Relaxed structures: LaY3Sc4O12

In LaY3Sc4O12, one Sc atom in 8 (site 2 of 2) was replaced by Al, Lu or Pb. All runs used one cell of 40 atoms, in which the atoms and the lattice relaxed.

LaY3Sc4O12 (Pm), relaxed in r2SCAN+rVV10:
{"group": "Pm", "cell": {"a": 5.472, "b": 7.929, "c": 5.731, "beta": 90.02}, "sites": [["La", "1a", 0.0026, 0, 0.0026], ["O", "1a", 0.1407, 0, 0.5875], ["O", "1a", 0.4181, 0, 0.1058], ["O", "1b", 0.646, 0.5, 0.994], ["O", "1b", 0.8854, 0.5, 0.5004], ["O", "2c", 0.2053, 0.3176, 0.861], ["O", "2c", 0.3162, 0.3201, 0.355], ["O", "2c", 0.6984, 0.1892, 0.7415], ["O", "2c", 0.8159, 0.195, 0.2563], ["Sc", "2c", 0.0129, 0.2537, 0.5563], ["Sc", "2c", 0.5166, 0.2551, 0.0535], ["Y", "1a", 0.5352, 0, 0.4921], ["Y", "1b", 0.0338, 0.5, 0.1201], ["Y", "1b", 0.4973, 0.5, 0.6127]]}

LaY3Sc4O12 (Pm), relaxed in HSE06:
{"group": "Pm", "cell": {"a": 5.474, "b": 7.96, "c": 5.724, "beta": 90.05}, "sites": [["La", "1a", 0.0019, 0, 0.0027], ["O", "1a", 0.1422, 0, 0.5897], ["O", "1a", 0.4157, 0, 0.1081], ["O", "1b", 0.6462, 0.5, 0.9929], ["O", "1b", 0.8842, 0.5, 0.4985], ["O", "2c", 0.2066, 0.3181, 0.8602], ["O", "2c", 0.3148, 0.3214, 0.3542], ["O", "2c", 0.7007, 0.1878, 0.743], ["O", "2c", 0.8144, 0.1932, 0.2572], ["Sc", "2c", 0.0127, 0.2538, 0.5555], ["Sc", "2c", 0.5167, 0.2549, 0.0536], ["Y", "1a", 0.5361, 0, 0.4935], ["Y", "1b", 0.0352, 0.5, 0.1182], ["Y", "1b", 0.4965, 0.5, 0.6113]]}

Al substituting for Sc (site 2 of 2) in LaY3Sc4O12 (Pm), 1 in 8, relaxed in r2SCAN:
40
Lattice="5.4486 0.0123 5.7035 -5.4524 0.0102 5.7034 -0.0015 -7.8987 -0.0157" pbc="T T T"
La 0.007 -7.895 0.028
Y 0.164 -3.973 0.707
O -0.981 -1.617 1.447
O -0.973 -6.293 1.532
O 1.732 -2.526 2.031
O 1.627 -5.467 2.061
Y -2.503 -7.856 2.819
O -0.528 -4.039 2.923
Al 0.055 -5.885 3.142
Sc 0.077 -2.003 3.17
O 0.672 -7.797 3.272
Y -2.698 -3.955 3.477
Y 2.656 -4.004 3.478
O 3.808 -6.384 4.231
O -1.531 -6.325 4.181
O -1.648 -1.51 4.208
O 3.807 -1.43 4.234
O 1.079 -5.446 4.804
O -4.314 -5.373 4.889
O -4.347 -2.504 4.921
O 1.118 -2.482 4.9
La 0.021 -7.844 5.672
O -1.947 -3.941 5.685
O 3.494 -3.947 5.657
Sc -2.642 -5.87 5.992
Sc 2.815 -5.875 6.004
Sc -2.638 -2.004 6.007
Sc 2.814 -2.002 6
O -3.161 -7.88 6.249
O 2.311 -7.879 6.314
Y 0.18 -3.945 6.361
O -0.997 -1.499 7.147
O -1.03 -6.345 7.167
O 1.706 -5.352 7.695
O 1.718 -2.537 7.719
Y -2.575 -7.838 8.491
O -0.661 -3.932 8.536
Sc 0.066 -5.87 8.87
Sc 0.058 -1.984 8.873
O 0.792 -7.867 9.065

Al substituting for Sc (site 2 of 2) in LaY3Sc4O12 (Pm), 1 in 8, relaxed in PBEsol:
40
Lattice="5.4197 0.0113 5.6769 -5.4201 0.0105 5.6735 -0.0006 -7.8568 -0.0151" pbc="T T T"
La 0.005 -7.854 0.019
Y 0.166 -3.952 0.705
O -0.978 -1.598 1.442
O -0.97 -6.269 1.521
O 1.624 -5.434 2.049
O 1.721 -2.522 2.019
Y -2.486 -7.818 2.801
O -0.532 -4.013 2.906
Al 0.058 -5.858 3.128
Sc 0.079 -1.991 3.154
O 0.679 -7.762 3.261
Y 2.641 -3.983 3.465
Y -2.688 -3.932 3.463
O 3.791 -6.357 4.213
O -1.524 -6.3 4.165
O -1.634 -1.495 4.191
O 3.791 -1.416 4.218
O 1.078 -5.416 4.788
O -4.288 -5.338 4.864
O -4.319 -2.494 4.894
O 1.115 -2.476 4.876
La 0.02 -7.803 5.637
O 3.483 -3.926 5.626
O -1.927 -3.92 5.652
Sc -2.625 -5.839 5.962
Sc 2.802 -5.845 5.976
Sc -2.622 -1.992 5.977
Sc 2.799 -1.992 5.971
O -3.15 -7.838 6.217
O 2.29 -7.838 6.284
Y 0.186 -3.927 6.332
O -1.02 -6.318 7.131
O -0.996 -1.476 7.118
O 1.7 -5.317 7.658
O 1.708 -2.527 7.682
Y -2.547 -7.799 8.443
O -0.66 -3.91 8.489
Sc 0.07 -5.839 8.826
Sc 0.06 -1.973 8.829
O 0.795 -7.826 9.026

Al substituting for Sc (site 2 of 2) in LaY3Sc4O12 (Pm), 1 in 8, relaxed in r2SCAN+rVV10:
40
Lattice="5.4363 0.0112 5.6929 -5.4386 0.0092 5.6914 -0.0014 -7.8709 -0.0141" pbc="T T T"
La 0.007 -7.867 0.03
Y 0.161 -3.959 0.709
O -0.975 -1.618 1.443
O -0.969 -6.265 1.529
O 1.732 -2.509 2.03
O 1.627 -5.45 2.058
Y -2.499 -7.827 2.813
O -0.52 -4.025 2.923
Al 0.057 -5.865 3.138
Sc 0.077 -1.994 3.166
O 0.665 -7.769 3.261
Y 2.651 -3.987 3.474
Y -2.688 -3.942 3.472
O 3.797 -6.364 4.223
O -1.529 -6.299 4.173
O -1.647 -1.508 4.197
O 3.794 -1.431 4.224
O 1.076 -5.43 4.796
O -4.306 -5.356 4.882
O -4.338 -2.496 4.912
O 1.113 -2.472 4.894
O 3.486 -3.935 5.646
La 0.022 -7.818 5.662
O -1.941 -3.928 5.675
Sc 2.809 -5.855 5.992
Sc -2.636 -5.849 5.981
Sc -2.632 -1.998 5.994
Sc 2.807 -1.997 5.989
O -3.15 -7.853 6.231
O 2.309 -7.853 6.301
Y 0.179 -3.933 6.352
O -0.992 -1.498 7.133
O -1.024 -6.321 7.152
O 1.706 -5.339 7.683
O 1.717 -2.528 7.706
Y -2.569 -7.816 8.472
O -0.657 -3.92 8.522
Sc 0.066 -5.851 8.855
Sc 0.06 -1.978 8.857
O 0.789 -7.842 9.046

Al substituting for Sc (site 2 of 2) in LaY3Sc4O12 (Pm), 1 in 8, relaxed in HSE06:
40
Lattice="5.437 0.014 5.6876 -5.4424 0.0129 5.6889 -0.0008 -7.8975 -0.0187" pbc="T T T"
La 0.007 -7.894 0.022
Y 0.169 -3.978 0.698
O -0.986 -1.599 1.449
O -0.973 -6.301 1.525
O 1.722 -2.538 2.021
O 1.622 -5.46 2.05
Y -2.493 -7.854 2.81
O -0.537 -4.036 2.903
Al 0.054 -5.883 3.129
Sc 0.076 -2.004 3.158
O 0.681 -7.797 3.271
Y -2.698 -3.956 3.462
Y 2.648 -4.007 3.464
O 3.807 -6.384 4.222
O -1.524 -6.33 4.171
O -1.635 -1.496 4.205
O 3.807 -1.419 4.228
O 1.079 -5.438 4.789
O -4.302 -5.371 4.873
O -4.336 -2.504 4.906
O 1.119 -2.483 4.883
La 0.017 -7.839 5.649
O 3.487 -3.944 5.638
O -1.944 -3.939 5.663
Sc -2.636 -5.869 5.974
Sc 2.809 -5.872 5.986
Sc -2.634 -2 5.992
Sc 2.808 -1.998 5.983
O -3.163 -7.876 6.241
O 2.296 -7.874 6.298
Y 0.181 -3.94 6.337
O -1.031 -6.347 7.146
O -0.998 -1.49 7.129
O 1.7 -5.344 7.669
O 1.711 -2.539 7.696
Y -2.566 -7.83 8.472
O -0.663 -3.929 8.506
Sc 0.065 -5.866 8.84
Sc 0.057 -1.979 8.846
O 0.795 -7.862 9.045

Lu substituting for Sc (site 2 of 2) in LaY3Sc4O12 (Pm), 1 in 8, relaxed in r2SCAN:
40
Lattice="5.5002 -0.0089 5.764 -5.5021 -0.0098 5.7619 -0.0007 -8.001 0.013" pbc="T T T"
Y 0.2 -3.976 0.673
O -1.044 -6.496 1.453
O -1.024 -1.529 1.48
O 1.779 -5.374 2.027
O 1.733 -2.562 2.042
O -0.683 -3.96 2.843
Y -2.575 -0.031 2.829
Lu 0.075 -5.978 3.228
Sc 0.065 -2.034 3.204
O 0.825 -0.055 3.425
Y -2.793 -3.993 3.537
Y 2.762 -3.968 3.536
O -1.719 -6.546 4.305
O 3.845 -6.509 4.283
O -1.653 -1.511 4.285
O 3.848 -1.543 4.276
O -4.358 -2.546 4.95
O -4.378 -5.462 4.97
O 1.154 -5.429 5.024
O 1.134 -2.559 4.963
O -1.937 -4.01 5.717
O 3.564 -4.005 5.731
La -5.488 -0.014 5.762
La 0.009 -0.036 5.801
Sc -2.659 -5.971 6.083
Sc 2.843 -5.969 6.082
Sc 2.843 -2.051 6.076
Sc -2.658 -2.049 6.073
O -3.217 -0.015 6.402
O 2.275 -0.019 6.375
Y 0.194 -4 6.469
O -1.015 -6.468 7.252
O -1.024 -1.582 7.253
O 1.734 -5.439 7.828
O 1.734 -2.563 7.813
Y -2.533 -0.039 8.603
O -0.616 -4.012 8.656
Sc 0.067 -5.986 8.974
Sc 0.072 -2.045 8.969
O 0.757 -0.021 9.139

Lu substituting for Sc (site 2 of 2) in LaY3Sc4O12 (Pm), 1 in 8, relaxed in PBEsol:
40
Lattice="5.4715 -0.0084 5.733 -5.4718 -0.0092 5.7295 -0.0006 -7.9523 0.0122" pbc="T T T"
Y 0.201 -3.95 0.67
O -1.038 -6.465 1.443
O -1.018 -1.515 1.472
O 1.771 -5.336 2.016
O 1.724 -2.55 2.031
O -0.688 -3.933 2.821
Y -2.561 -0.032 2.811
Lu 0.075 -5.941 3.209
Sc 0.067 -2.021 3.187
O 0.827 -0.053 3.414
Y -2.782 -3.968 3.519
Y 2.744 -3.944 3.519
O -1.708 -6.515 4.282
O 3.828 -6.474 4.262
O -1.642 -1.498 4.263
O 3.831 -1.527 4.255
O -4.355 -5.425 4.944
O -4.334 -2.531 4.924
O 1.129 -2.545 4.939
O 1.148 -5.391 4.997
O -1.92 -3.985 5.681
O 3.552 -3.979 5.696
La -5.459 -0.015 5.723
La 0.007 -0.037 5.764
Sc -2.644 -5.935 6.049
Sc 2.828 -5.932 6.048
Sc -2.643 -2.037 6.039
Sc 2.828 -2.037 6.043
O 2.258 -0.017 6.339
Y 0.195 -3.974 6.435
O -3.206 -0.015 6.366
O -1.009 -6.435 7.211
O -1.017 -1.567 7.212
O 1.725 -5.402 7.783
O 1.727 -2.549 7.77
O -0.618 -3.987 8.606
Y -2.515 -0.037 8.553
Sc 0.068 -5.949 8.924
Sc 0.073 -2.032 8.92
O 0.758 -0.02 9.093

Lu substituting for Sc (site 2 of 2) in LaY3Sc4O12 (Pm), 1 in 8, relaxed in r2SCAN+rVV10:
40
Lattice="5.4873 -0.0078 5.754 -5.4873 -0.0091 5.7501 -0.0009 -7.9679 0.0118" pbc="T T T"
Y 0.198 -3.961 0.676
O -1.037 -6.466 1.449
O -1.017 -1.524 1.476
O 1.778 -5.35 2.025
O 1.73 -2.549 2.039
O -0.681 -3.942 2.839
Y -2.57 -0.03 2.818
Lu 0.076 -5.952 3.223
Sc 0.065 -2.025 3.2
O 0.822 -0.055 3.417
Y -2.785 -3.977 3.532
Y 2.756 -3.949 3.532
O -1.72 -6.516 4.293
O 3.833 -6.481 4.272
O -1.65 -1.503 4.277
O 3.835 -1.539 4.267
O -4.349 -2.534 4.941
O -4.369 -5.442 4.961
O 1.149 -5.407 5.016
O 1.128 -2.546 4.956
O -1.932 -3.993 5.706
O 3.557 -3.989 5.722
La -5.472 -0.012 5.749
La 0.011 -0.033 5.789
Sc -2.652 -5.946 6.071
Sc 2.837 -5.943 6.07
Sc -2.65 -2.04 6.06
Sc 2.837 -2.042 6.066
O -3.204 -0.013 6.384
O 2.273 -0.018 6.356
Y 0.191 -3.983 6.46
O -1.009 -6.436 7.237
O -1.016 -1.578 7.236
O 1.734 -5.419 7.814
O 1.733 -2.55 7.798
O -0.61 -3.995 8.643
Y -2.526 -0.039 8.584
Sc 0.068 -5.961 8.958
Sc 0.074 -2.035 8.954
O 0.753 -0.02 9.117

Lu substituting for Sc (site 2 of 2) in LaY3Sc4O12 (Pm), 1 in 8, relaxed in HSE06:
40
Lattice="5.491 -0.0104 5.7459 -5.4953 -0.0107 5.7463 -0.0002 -8.0003 0.0146" pbc="T T T"
Y 0.201 -3.973 0.666
O -1.046 -6.503 1.445
O -1.025 -1.522 1.476
O 1.78 -5.364 2.02
O 1.729 -2.564 2.035
O -0.688 -3.954 2.826
Y -2.574 -0.032 2.828
Lu 0.075 -5.977 3.218
Sc 0.065 -2.033 3.194
O 0.83 -0.058 3.426
Y -2.79 -3.993 3.521
Y 2.76 -3.964 3.519
O -1.718 -6.554 4.298
O 3.843 -6.516 4.272
O -1.648 -1.508 4.276
O 3.846 -1.543 4.263
O -4.35 -2.55 4.936
O -4.373 -5.459 4.96
O 1.154 -5.426 5.016
O 1.134 -2.564 4.95
O -1.934 -4.01 5.693
O 3.559 -4.006 5.706
La -5.481 -0.016 5.746
La 0.008 -0.04 5.787
Sc -2.657 -5.973 6.068
Sc 2.837 -5.97 6.064
Sc 2.837 -2.052 6.059
Sc -2.656 -2.05 6.055
Y 0.193 -4 6.446
O -3.222 -0.016 6.397
O 2.264 -0.021 6.368
O -1.015 -6.474 7.231
O -1.026 -1.58 7.232
O 1.729 -5.437 7.807
O 1.729 -2.568 7.79
O -0.62 -4.014 8.623
Y -2.53 -0.043 8.586
Sc 0.065 -5.988 8.948
Sc 0.071 -2.047 8.942
O 0.757 -0.024 9.119

Pb substituting for Sc (site 2 of 2) in LaY3Sc4O12 (Pm), 1 in 8, spin-polarized, relaxed in r2SCAN:
40
Lattice="5.5156 -0.009 5.7811 -5.5337 -0.0185 5.7945 -0.007 -8.0581 0.0192" pbc="T T T"
Y 0.197 -3.891 0.663
O -0.971 -1.647 1.412
O -1.121 -6.678 1.481
O 1.816 -5.173 1.977
O 1.779 -2.43 2.043
O -0.756 -3.924 2.811
Y -2.634 -7.975 2.865
Pb 0.12 -5.987 3.232
Sc 0.045 -2.026 3.237
Y 2.824 -3.814 3.514
O 0.898 -0.133 3.498
Y -2.837 -4.153 3.571
O 3.85 -6.671 4.327
O -1.874 -6.442 4.308
O 3.858 -1.674 4.257
O -1.619 -1.368 4.315
O 1.15 -2.683 4.946
O -4.467 -5.478 5.031
O -4.348 -2.533 4.956
O 1.064 -5.625 5.256
O 3.564 -4.093 5.728
O -1.95 -3.99 5.734
La -5.522 -0.078 5.784
La 0.014 -8.016 5.856
Sc -2.633 -2.026 6.047
Sc 2.872 -6.038 6.078
Sc 2.823 -2.112 6.137
Sc -2.722 -5.988 6.15
O 2.272 -0.108 6.417
O -3.261 -8.019 6.46
Y 0.163 -4.057 6.515
O -1.077 -6.499 7.315
O -1.011 -1.583 7.271
O 1.725 -2.697 7.822
O 1.741 -5.623 7.921
Y -2.531 -0.153 8.631
O -0.598 -4.053 8.698
Sc 0.008 -6.052 9.046
Sc 0.115 -2.074 8.976
O 0.723 -0.046 9.174

Pb substituting for Sc (site 2 of 2) in LaY3Sc4O12 (Pm), 1 in 8, spin-polarized, relaxed in PBEsol:
40
Lattice="5.4889 -0.0079 5.7526 -5.4998 -0.0156 5.7592 -0.0056 -8.0116 0.0164" pbc="T T T"
Y 0.201 -3.865 0.661
O -0.97 -1.626 1.411
O -1.112 -6.651 1.461
O 1.799 -5.129 1.963
O 1.777 -2.409 2.04
Y -2.613 -7.94 2.84
O -0.752 -3.893 2.795
Pb 0.115 -5.959 3.211
Sc 0.049 -2.012 3.223
Y 2.804 -3.796 3.504
O 0.904 -0.133 3.491
Y -2.823 -4.135 3.55
O 3.844 -1.665 4.24
O 3.841 -6.648 4.304
O -1.888 -6.398 4.27
O -1.597 -1.34 4.302
O 1.15 -2.671 4.924
O -4.319 -2.511 4.928
O -4.441 -5.435 4.997
O 1.081 -5.58 5.206
O 3.557 -4.068 5.698
O -1.929 -3.964 5.696
La 0.019 -7.964 5.819
Sc 2.863 -6.005 6.046
Sc -2.61 -2.012 6.014
Sc -2.709 -5.951 6.113
Sc 2.811 -2.101 6.106
O -3.246 -7.969 6.424
O 2.256 -0.106 6.383
Y 0.169 -4.04 6.481
O -0.999 -1.559 7.232
O -1.063 -6.455 7.264
O 1.72 -2.687 7.781
O 1.728 -5.583 7.864
O -0.596 -4.027 8.647
Y -2.506 -0.156 8.58
Sc 0.119 -2.063 8.925
Sc 0.014 -6.016 8.994
O 0.729 -0.044 9.122
La 0.001 -0.09 11.489

Pb substituting for Sc (site 2 of 2) in LaY3Sc4O12 (Pm), 1 in 8, spin-polarized, relaxed in r2SCAN+rVV10:
40
Lattice="5.508 -0.0096 5.7788 -5.5119 -0.0117 5.7787 -0.0016 -8.0166 0.0149" pbc="T T T"
Y 0.203 -3.896 0.665
O -0.986 -1.597 1.437
O -1.101 -6.621 1.461
O 1.819 -5.182 1.976
O 1.773 -2.446 2.046
Y -2.606 -7.974 2.838
O -0.747 -3.904 2.801
Pb 0.115 -5.965 3.23
Sc 0.055 -2.021 3.231
Y 2.81 -3.837 3.528
O 0.903 -0.133 3.491
Y -2.822 -4.111 3.559
O 3.84 -6.607 4.307
O -1.871 -6.431 4.284
O 3.855 -1.648 4.265
O -1.612 -1.383 4.312
O -4.444 -5.458 5.013
O 1.151 -2.65 4.951
O -4.337 -2.518 4.95
O 1.091 -5.555 5.217
O 3.57 -4.057 5.731
O -1.935 -3.978 5.718
La 0.026 -7.987 5.838
La -5.493 -0.06 5.764
Sc -2.624 -2.021 6.047
Sc -2.695 -5.96 6.126
Sc 2.869 -6 6.076
Sc 2.831 -2.092 6.122
O -3.232 -7.987 6.443
O 2.275 -0.085 6.396
Y 0.171 -4.026 6.511
O -1.046 -6.456 7.285
O -0.998 -1.58 7.261
O 1.74 -2.648 7.823
O 1.743 -5.559 7.89
Y -2.509 -0.132 8.615
O -0.591 -4.026 8.691
Sc 0.032 -6.015 9.021
Sc 0.117 -2.058 8.971
O 0.734 -0.038 9.151

Pb substituting for Sc (site 2 of 2) in LaY3Sc4O12 (Pm), 1 in 8, spin-polarized, relaxed in HSE06:
40
Lattice="5.4973 -0.0062 5.7532 -5.5325 -0.0235 5.7829 -0.0126 -8.0682 0.0206" pbc="T T T"
Y 0.189 -3.871 0.655
O -0.943 -1.7 1.371
O -1.13 -6.707 1.494
O 1.797 -5.148 1.971
O 1.78 -2.404 2.031
O -0.756 -3.934 2.811
Y -2.658 -7.931 2.882
Pb 0.12 -5.985 3.214
Sc 0.034 -2.02 3.222
Y 2.822 -3.78 3.478
O 0.886 -0.127 3.49
Y -2.839 -4.18 3.564
O 3.848 -1.688 4.229
O 3.843 -6.71 4.324
O -1.859 -6.429 4.316
O -1.616 -1.34 4.296
O 1.144 -2.702 4.915
O -4.342 -2.534 4.937
O -4.467 -5.473 5.019
O 1.032 -5.666 5.258
O 3.541 -4.113 5.692
O -1.96 -3.982 5.717
La -0.003 -8.008 5.837
Sc 2.859 -6.053 6.049
Sc -2.633 -2.017 6.017
Sc -2.74 -5.99 6.145
Sc 2.802 -2.124 6.12
O -3.284 -8.018 6.445
O 2.255 -0.128 6.414
Y 0.15 -4.069 6.477
O -1.022 -1.569 7.244
O -1.104 -6.515 7.306
O 1.7 -2.738 7.779
O 1.736 -5.67 7.916
Y -2.544 -0.171 8.605
O -0.608 -4.061 8.654
Sc 0.109 -2.079 8.933
Sc -0.021 -6.062 9.023
O 0.704 -0.051 9.157
La -0.034 -0.104 11.528
